Relaxed structures: Ru4Rh3Co

Biaxial strain was applied to Ru4Rh3Co in the (001) plane. Positive strain is tensile. Indices refer to the conventional cell of the ordered crystal (Pm). The atoms and the rest of the lattice relaxed, so that the only stress is the imposed one.

Ru4Rh3Co (Pm), -0.8% biaxial strain in the (001) plane, spin-polarized, relaxed in PBEsol (VASP):
{"group": "Pm", "cell": {"a": 4.593, "b": 2.651, "c": 8.495, "beta": 90.02}, "sites": [["Co", "1a", 0.1648, 0, 0.1281], ["Rh", "1b", 0.3299, 0.5, 0.8788], ["Rh", "1b", 0.6654, 0.5, 0.6236], ["Rh", "1b", 0.6712, 0.5, 0.1262], ["Ru", "1a", 0.1667, 0, 0.622], ["Ru", "1a", 0.8364, 0, 0.876], ["Ru", "1a", 0.8365, 0, 0.3736], ["Ru", "1b", 0.329, 0.5, 0.3715]]}

Ru4Rh3Co (Pm), +0.8% biaxial strain in the (001) plane, spin-polarized, relaxed in PBEsol (VASP):
{"group": "Pm", "cell": {"a": 4.667, "b": 2.694, "c": 8.412, "beta": 90.01}, "sites": [["Co", "1a", 0.1639, 0, 0.872], ["Rh", "1b", 0.3293, 0.5, 0.121], ["Rh", "1b", 0.6652, 0.5, 0.3765], ["Rh", "1b", 0.672, 0.5, 0.8737], ["Ru", "1a", 0.1669, 0, 0.3778], ["Ru", "1a", 0.8368, 0, 0.1241], ["Ru", "1a", 0.8375, 0, 0.6262], ["Ru", "1b", 0.3284, 0.5, 0.6285]]}

Ru4Rh3Co (Pm), +1.6% biaxial strain in the (001) plane, spin-polarized, relaxed in PBEsol (VASP):
{"group": "Pm", "cell": {"a": 4.704, "b": 2.715, "c": 8.37, "beta": 90.03}, "sites": [["Co", "1a", 0.1633, 0, 0.8721], ["Rh", "1b", 0.329, 0.5, 0.1209], ["Rh", "1b", 0.6651, 0.5, 0.3766], ["Rh", "1b", 0.6725, 0.5, 0.8737], ["Ru", "1a", 0.167, 0, 0.3778], ["Ru", "1a", 0.8371, 0, 0.1242], ["Ru", "1a", 0.8381, 0, 0.6261], ["Ru", "1b", 0.328, 0.5, 0.6286]]}

Ru4Rh3Co (Pm), +1.6% biaxial strain in the (001) plane, other dimensions held, spin-polarized, relaxed in PBEsol (VASP):
{"group": "Pm", "cell": {"a": 4.704, "b": 2.715, "c": 8.453, "beta": 90.01}, "sites": [["Co", "1a", 0.1635, 0, 0.1281], ["Rh", "1b", 0.3293, 0.5, 0.8786], ["Rh", "1b", 0.6654, 0.5, 0.6233], ["Rh", "1b", 0.6722, 0.5, 0.1264], ["Ru", "1a", 0.1667, 0, 0.622], ["Ru", "1a", 0.8368, 0, 0.8757], ["Ru", "1a", 0.8378, 0, 0.374], ["Ru", "1b", 0.3282, 0.5, 0.372]]}
